Relaxed structures: Sr2CoGe

A uniaxial stress strained Sr2CoGe along [0001]. Positive strain is tensile. Indices refer to the conventional cell of the ordered crystal (R3m). The atoms and the rest of the lattice relaxed, so that the only stress is the imposed one.

Sr2CoGe (R3m), relaxed in PBEsol (GPAW):
{"group": "R3m", "cell": {"a": 4.124, "c": 24.362}, "sites": [["Co", "3a", 0, 0, 0.4171], ["Ge", "3a", 0, 0, 0.7505], ["Sr", "3a", 0, 0, 0.1685], ["Sr", "3a", 0, 0, 0.9991]]}

Sr2CoGe (R3m), relaxed in PBEsol+SOC (our DFT code):
{"group": "R3m", "cell": {"a": 4.117, "c": 24.32}, "sites": [["Co", "3a", 0, 0, 0.5829], ["Ge", "3a", 0, 0, 0.2495], ["Sr", "3a", 0, 0, 0.0006], ["Sr", "3a", 0, 0, 0.8318]]}

Sr2CoGe (R3m), relaxed in SG4 (VASP):
{"group": "R3m", "cell": {"a": 4.122, "c": 24.452}, "sites": [["Co", "3a", 0, 0, 0.4171], ["Ge", "3a", 0, 0, 0.7505], ["Sr", "3a", 0, 0, 0.1684], ["Sr", "3a", 0, 0, 0.9993]]}

Sr2CoGe (R3m), relaxed in r2SCAN+rVV10 (our DFT code):
{"group": "R3m", "cell": {"a": 4.128, "c": 24.641}, "sites": [["Co", "3a", 0, 0, 0.5829], ["Ge", "3a", 0, 0, 0.2495], ["Sr", "3a", 0, 0, 0.0013], ["Sr", "3a", 0, 0, 0.831]]}

Sr2CoGe (R3m), relaxed in HSE06 (our DFT code):
{"group": "R3m", "cell": {"a": 4.132, "c": 24.888}, "sites": [["Co", "3a", 0, 0, 0.4171], ["Ge", "3a", 0, 0, 0.7505], ["Sr", "3a", 0, 0, 0.1684], ["Sr", "3a", 0, 0, 0.9992]]}

Sr2CoGe (R3m), -2% uniaxial strain along [0001], relaxed in r2SCAN (our DFT code):
{"group": "R3m", "cell": {"a": 4.156, "c": 24.326}, "sites": [["Co", "3a", 0, 0, 0.4171], ["Ge", "3a", 0, 0, 0.7505], ["Sr", "3a", 0, 0, 0.1691], ["Sr", "3a", 0, 0, 0.9985]]}

Sr2CoGe (R3m), -2% uniaxial strain along [0001], relaxed in PBEsol (GPAW):
{"group": "R3m", "cell": {"a": 4.132, "c": 23.9}, "sites": [["Co", "3a", 0, 0, 0.4171], ["Ge", "3a", 0, 0, 0.7505], ["Sr", "3a", 0, 0, 0.1693], ["Sr", "3a", 0, 0, 0.9983]]}

Sr2CoGe (R3m), -2% uniaxial strain along [0001], relaxed in PBEsol+SOC (our DFT code):
{"group": "R3m", "cell": {"a": 4.126, "c": 23.834}, "sites": [["Co", "3a", 0, 0, 0.4171], ["Ge", "3a", 0, 0, 0.7505], ["Sr", "3a", 0, 0, 0.1691], ["Sr", "3a", 0, 0, 0.9985]]}

Sr2CoGe (R3m), -2% uniaxial strain along [0001], relaxed in SG4 (VASP):
{"group": "R3m", "cell": {"a": 4.131, "c": 23.963}, "sites": [["Co", "3a", 0, 0, 0.5829], ["Ge", "3a", 0, 0, 0.2495], ["Sr", "3a", 0, 0, 0.0016], ["Sr", "3a", 0, 0, 0.8308]]}

Sr2CoGe (R3m), -2% uniaxial strain along [0001], relaxed in r2SCAN+rVV10 (our DFT code):
{"group": "R3m", "cell": {"a": 4.137, "c": 24.149}, "sites": [["Co", "3a", 0, 0, 0.4171], ["Ge", "3a", 0, 0, 0.7505], ["Sr", "3a", 0, 0, 0.1698], ["Sr", "3a", 0, 0, 0.9978]]}

Sr2CoGe (R3m), -2% uniaxial strain along [0001], relaxed in HSE06 (our DFT code):
{"group": "R3m", "cell": {"a": 4.139, "c": 24.398}, "sites": [["Co", "3a", 0, 0, 0.4171], ["Ge", "3a", 0, 0, 0.7505], ["Sr", "3a", 0, 0, 0.1693], ["Sr", "3a", 0, 0, 0.9983]]}

Sr2CoGe (R3m), -1% uniaxial strain along [0001], relaxed in r2SCAN (our DFT code):
{"group": "R3m", "cell": {"a": 4.152, "c": 24.574}, "sites": [["Co", "3a", 0, 0, 0.4171], ["Ge", "3a", 0, 0, 0.7505], ["Sr", "3a", 0, 0, 0.1687], ["Sr", "3a", 0, 0, 0.999]]}

Sr2CoGe (R3m), -1% uniaxial strain along [0001], relaxed in PBEsol (GPAW):
{"group": "R3m", "cell": {"a": 4.128, "c": 24.144}, "sites": [["Co", "3a", 0, 0, 0.4171], ["Ge", "3a", 0, 0, 0.7505], ["Sr", "3a", 0, 0, 0.1689], ["Sr", "3a", 0, 0, 0.9987]]}

Sr2CoGe (R3m), -1% uniaxial strain along [0001], relaxed in PBEsol+SOC (our DFT code):
{"group": "R3m", "cell": {"a": 4.121, "c": 24.077}, "sites": [["Co", "3a", 0, 0, 0.5829], ["Ge", "3a", 0, 0, 0.2495], ["Sr", "3a", 0, 0, 0.001], ["Sr", "3a", 0, 0, 0.8313]]}

Sr2CoGe (R3m), -1% uniaxial strain along [0001], relaxed in SG4 (VASP):
{"group": "R3m", "cell": {"a": 4.126, "c": 24.208}, "sites": [["Co", "3a", 0, 0, 0.5829], ["Ge", "3a", 0, 0, 0.2495], ["Sr", "3a", 0, 0, 0.0012], ["Sr", "3a", 0, 0, 0.8312]]}

Sr2CoGe (R3m), -1% uniaxial strain along [0001], relaxed in r2SCAN+rVV10 (our DFT code):
{"group": "R3m", "cell": {"a": 4.132, "c": 24.396}, "sites": [["Co", "3a", 0, 0, 0.5829], ["Ge", "3a", 0, 0, 0.2495], ["Sr", "3a", 0, 0, 0.0018], ["Sr", "3a", 0, 0, 0.8306]]}

Sr2CoGe (R3m), -1% uniaxial strain along [0001], relaxed in HSE06 (our DFT code):
{"group": "R3m", "cell": {"a": 4.135, "c": 24.647}, "sites": [["Co", "3a", 0, 0, 0.5829], ["Ge", "3a", 0, 0, 0.2495], ["Sr", "3a", 0, 0, 0.0013], ["Sr", "3a", 0, 0, 0.8311]]}

Sr2CoGe (R3m), +1% uniaxial strain along [0001], relaxed in r2SCAN (our DFT code):
{"group": "R3m", "cell": {"a": 4.146, "c": 25.071}, "sites": [["Co", "3a", 0, 0, 0.4171], ["Ge", "3a", 0, 0, 0.7505], ["Sr", "3a", 0, 0, 0.1677], ["Sr", "3a", 0, 0, 0.9999]]}

Sr2CoGe (R3m), +1% uniaxial strain along [0001], relaxed in PBEsol (GPAW):
{"group": "R3m", "cell": {"a": 4.12, "c": 24.631}, "sites": [["Co", "3a", 0, 0, 0.4171], ["Ge", "3a", 0, 0, 0.7505], ["Sr", "3a", 0, 0, 0.1679], ["Sr", "3a", 0, 0, 0.9997]]}

Sr2CoGe (R3m), +1% uniaxial strain along [0001], relaxed in PBEsol+SOC (our DFT code):
{"group": "R3m", "cell": {"a": 4.114, "c": 24.564}, "sites": [["Co", "3a", 0, 0, 0.4171], ["Ge", "3a", 0, 0, 0.7505], ["Sr", "3a", 0, 0, 0.1677], ["Sr", "3a", 0, 0, 0.9999]]}

Sr2CoGe (R3m), +1% uniaxial strain along [0001], relaxed in SG4 (VASP):
{"group": "R3m", "cell": {"a": 4.119, "c": 24.697}, "sites": [["Co", "3a", 0, 0, 0.5829], ["Ge", "3a", 0, 0, 0.2495], ["Sr", "3a", 0, 0, 0.0002], ["Sr", "3a", 0, 0, 0.8321]]}

Sr2CoGe (R3m), +1% uniaxial strain along [0001], relaxed in r2SCAN+rVV10 (our DFT code):
{"group": "R3m", "cell": {"a": 4.125, "c": 24.889}, "sites": [["Co", "3a", 0, 0, 0.5829], ["Ge", "3a", 0, 0, 0.2495], ["Sr", "3a", 0, 0, 0.0009], ["Sr", "3a", 0, 0, 0.8315]]}

Sr2CoGe (R3m), +1% uniaxial strain along [0001], relaxed in HSE06 (our DFT code):
{"group": "R3m", "cell": {"a": 4.13, "c": 25.145}, "sites": [["Co", "3a", 0, 0, 0.4171], ["Ge", "3a", 0, 0, 0.7505], ["Sr", "3a", 0, 0, 0.1679], ["Sr", "3a", 0, 0, 0.9998]]}

Sr2CoGe (R3m), +2% uniaxial strain along [0001], relaxed in r2SCAN (our DFT code):
{"group": "R3m", "cell": {"a": 4.143, "c": 25.319}, "sites": [["Co", "3a", 0, 0, 0.5829], ["Ge", "3a", 0, 0, 0.2495], ["Sr", "3a", 0, 0, 0.8328], ["Sr", "3a", 0, 0, 0.9995]]}

Sr2CoGe (R3m), +2% uniaxial strain along [0001], relaxed in PBEsol (GPAW):
{"group": "R3m", "cell": {"a": 4.118, "c": 24.875}, "sites": [["Co", "3a", 0, 0, 0.4171], ["Ge", "3a", 0, 0, 0.7505], ["Sr", "3a", 0, 0, 0.0002], ["Sr", "3a", 0, 0, 0.1674]]}

Sr2CoGe (R3m), +2% uniaxial strain along [0001], relaxed in PBEsol+SOC (our DFT code):
{"group": "R3m", "cell": {"a": 4.111, "c": 24.807}, "sites": [["Co", "3a", 0, 0, 0.5829], ["Ge", "3a", 0, 0, 0.2495], ["Sr", "3a", 0, 0, 0.8328], ["Sr", "3a", 0, 0, 0.9995]]}

Sr2CoGe (R3m), +2% uniaxial strain along [0001], relaxed in SG4 (VASP):
{"group": "R3m", "cell": {"a": 4.117, "c": 24.941}, "sites": [["Co", "3a", 0, 0, 0.4171], ["Ge", "3a", 0, 0, 0.7505], ["Sr", "3a", 0, 0, 0.0003], ["Sr", "3a", 0, 0, 0.1673]]}

Sr2CoGe (R3m), +2% uniaxial strain along [0001], relaxed in r2SCAN+rVV10 (our DFT code):
{"group": "R3m", "cell": {"a": 4.122, "c": 25.135}, "sites": [["Co", "3a", 0, 0, 0.4171], ["Ge", "3a", 0, 0, 0.7505], ["Sr", "3a", 0, 0, 0.168], ["Sr", "3a", 0, 0, 0.9996]]}

Sr2CoGe (R3m), +2% uniaxial strain along [0001], relaxed in HSE06 (our DFT code):
{"group": "R3m", "cell": {"a": 4.128, "c": 25.394}, "sites": [["Co", "3a", 0, 0, 0.4171], ["Ge", "3a", 0, 0, 0.7505], ["Sr", "3a", 0, 0, 0.0003], ["Sr", "3a", 0, 0, 0.1673]]}

Sr2CoGe (R3m), +2% uniaxial strain along [0001], other dimensions held, relaxed in r2SCAN (our DFT code):
{"group": "R3m", "cell": {"a": 4.148, "c": 25.319}, "sites": [["Co", "3a", 0, 0, 0.4171], ["Ge", "3a", 0, 0, 0.7505], ["Sr", "3a", 0, 0, 0.0006], ["Sr", "3a", 0, 0, 0.167]]}

Sr2CoGe (R3m), +2% uniaxial strain along [0001], other dimensions held, relaxed in PBEsol (GPAW):
{"group": "R3m", "cell": {"a": 4.125, "c": 24.875}, "sites": [["Co", "3a", 0, 0, 0.4171], ["Ge", "3a", 0, 0, 0.7505], ["Sr", "3a", 0, 0, 0.0004], ["Sr", "3a", 0, 0, 0.1672]]}

Sr2CoGe (R3m), +2% uniaxial strain along [0001], other dimensions held, relaxed in PBEsol+SOC (our DFT code):
{"group": "R3m", "cell": {"a": 4.117, "c": 24.807}, "sites": [["Co", "3a", 0, 0, 0.5829], ["Ge", "3a", 0, 0, 0.2495], ["Sr", "3a", 0, 0, 0.833], ["Sr", "3a", 0, 0, 0.9994]]}

Sr2CoGe (R3m), +2% uniaxial strain along [0001], other dimensions held, relaxed in SG4 (VASP):
{"group": "R3m", "cell": {"a": 4.122, "c": 24.941}, "sites": [["Co", "3a", 0, 0, 0.5829], ["Ge", "3a", 0, 0, 0.2495], ["Sr", "3a", 0, 0, 0.8328], ["Sr", "3a", 0, 0, 0.9996]]}

Sr2CoGe (R3m), +2% uniaxial strain along [0001], other dimensions held, relaxed in r2SCAN+rVV10 (our DFT code):
{"group": "R3m", "cell": {"a": 4.128, "c": 25.135}, "sites": [["Co", "3a", 0, 0, 0.5829], ["Ge", "3a", 0, 0, 0.2495], ["Sr", "3a", 0, 0, 0.0002], ["Sr", "3a", 0, 0, 0.8321]]}

Sr2CoGe (R3m), +2% uniaxial strain along [0001], other dimensions held, relaxed in HSE06 (our DFT code):
{"group": "R3m", "cell": {"a": 4.133, "c": 25.394}, "sites": [["Co", "3a", 0, 0, 0.4171], ["Ge", "3a", 0, 0, 0.7505], ["Sr", "3a", 0, 0, 0.0004], ["Sr", "3a", 0, 0, 0.1672]]}
